Magnetic moments of Ca8Fe3Rh2 (Pm-3m)

The starting structure is that of Sr8Rh5 (Pm-3m), with the Rh on one of its sites replaced by Fe, and Sr replaced by Ca.

Method
VASP relaxed the atoms and the lattice in PBE, with PBE PAW potentials (Ca_pv, Fe_pv, Rh_pv), a 520 eV cutoff, Gaussian smearing of 0.1 eV and 4×4×4 k-points along the computed cell's own vectors. The spins are collinear and spin–orbit coupling is left out, so no moment has an orbital part. An atom's moment is the part within a sphere round it, so the atoms' moments needn't add up to the cell's. In a test, such moments on V to Ni lay typically 0.2 to 0.4 μB from measured ordered moments. In a test, a search of spin orders like the one below ended with antiparallel spins for three in four known antiferromagnets, and with parallel ones for seven in eight ferromagnets.

Computing times, on virtual CPUs of a shared Intel Xeon server
Method | k-points | Work | Runs | Total CPU time
PBE (VASP) | 4×4×4 | 1 cell of 13 atoms, relaxed | 6 | 19 h
A total includes any relaxation, mostly from another method's geometry, and further runs for band edges, spin states, other properties or references, whose cells and meshes can differ.

A machine-learned potential finds that the relaxed structure, once disturbed, distorts and gains about 190 meV per atom or more. The PBE formation energy is against the pure elements, each relaxed by the same method, and has no fitted corrections. In a test on known compounds, such values lay typically 0.05 eV per atom from measured enthalpies, and over 0.18 in one case of ten.

Structure
The crystal is cubic (Pm-3m). Its 13-atom cell in extended XYZ format, in Å:
13
Lattice="7.0589 0 0 0 7.0589 0 0 0 7.0589" pbc="T T T"
Ca 1.731 1.731 5.328
Ca 1.731 5.328 1.731
Ca 5.328 1.731 1.731
Ca 5.328 5.328 5.328
Ca 5.328 5.328 1.731
Ca 5.328 1.731 5.328
Ca 1.731 5.328 5.328
Ca 1.731 1.731 1.731
Fe 3.529 3.529 0
Fe 3.529 0 3.529
Fe 0 3.529 3.529
Rh 0 0 0
Rh 3.529 3.529 3.529

Spin moments in μB, in the same order of atoms:
PBE: −0.05 −0.05 −0.05 −0.05 −0.05 −0.05 −0.05 −0.05 2.72 2.72 2.72 −0.03 0.52

Results
Property | Method and value
Net spin moment of the 13-atom cell | PBE gives 8.30 μB
Formation energy | PBE gives 0.294 eV/atom
Volume | PBE gives 27.06 Å³ per atom

In PBE the state given has parallel spins, and no gap or one of under 0.1 eV. Its spins started with sizes of 3 μB on Fe. The crystal was first relaxed from a start with parallel spins, and two other patterns of signs were then tried at that geometry. The first state is the one given. The nearest other had antiparallel spins that cancel, and lay 16 meV per atom of Fe above it. An order that wasn't tried may lie lower. The relaxation kept the symmetry of the atoms and their starting spins. Any distortions of under 0.02 Å were then averaged out.

As the formation energy is positive, the crystal is unstable against its elements in this method.